Computed properties of K5H4Br (R-3m)

This crystal was modelled from Na5H4F (R-3m) by replacing Na by K, then replacing F by Br.

How was it computed?
The geometry is from r2SCAN (VASP, 520 eV cutoff) under symmetry constraints. Single-point runs followed with the hybrid HSE06 (Quantum ESPRESSO). Values from PBEsol (VASP) follow a separate relaxation.

Computing times, on virtual CPUs of a shared Intel Xeon server
Method | k-points | One run
r2SCAN (VASP) | 7×7×7 | not given
PBEsol (VASP) | 7×7×7 | not given
TPSS (VASP) | 7×7×7 | not given
HSE06 (Quantum ESPRESSO) | 4×4×4 | 78 min on 16 CPUs
DD-r2SCANH (VASP) | 4×4×4 | not given
One run is the wall time to compute the 10-atom cell from scratch, at fixed geometry with those k-points, plus any analysis of its bands, orbitals and charges, which differs between methods. One run of DD-r2SCANH (VASP) leaves out the run for its permittivity.

The formation energy's elemental references include the Br2 molecule. Optical values are for the mean permittivity over polarisations, from direct transitions, broadened by 0.1 eV or more, and lack excitons, local fields and phonons. They have a k-mesh of their own (10×10×10), which can leave them a few per cent off. For HSE06 they come from the transitions of r2SCAN, all moved by the difference between the direct gaps, which can jump by a few tenths of an eV where that gap changes its k-point or its bands. The onset of absorption is not the band gap. In tests on known crystals, it was typically 23% too low in PBEsol and 8% too low in r2SCAN, but 9% too high with the hybrid HSE06. In tests on transparent crystals, the index at 589 nm was typically 11% too high in PBEsol and 6% too high in r2SCAN, and 3 or 4% off with the hybrid HSE06.

Where are the atoms?
The crystal is trigonal, R-3m (No. 166, hexagonal axes), with a = 4.157 Å, c = 51.034 Å. Its sites are H 6c (0, 0, 0.0938), 6c (0, 0, 0.3021); Br 3b (0, 0, 1/2); K 3a (0, 0, 0), 6c (0, 0, 0.2082), 6c (0, 0, 0.3958).

What does the calculation predict?
Band gap (eV): r2SCAN gives 4.02, HSE06 gives 4.59, PBEsol gives 3.42
Formation energy (eV/atom): r2SCAN gives −0.628, PBEsol gives −0.525
Volume per atom (Å³): r2SCAN gives 25.45, PBEsol gives 24.75
Onset of strong absorption (10 per μm), in eV: r2SCAN gives 4.12, HSE06 gives 4.68, PBEsol gives 3.51
Reflectance at 589 nm (%): r2SCAN gives 6.4, HSE06 gives 5.7, PBEsol gives 8.3
Refractive index at 589 nm: r2SCAN gives 1.68, HSE06 gives 1.63, PBEsol gives 1.81

In r2SCAN the gap is nearly direct. The hybrid DD-r2SCANH in the program VASP disagrees on the band gap, giving 6.28 eV. LDA in the program Quantum ESPRESSO disagrees on the volume per atom, giving 22.61 Å³.

What is known of its stability?
At 0 K, PBEsol in the program Quantum ESPRESSO finds no imaginary vibration at the zone centre.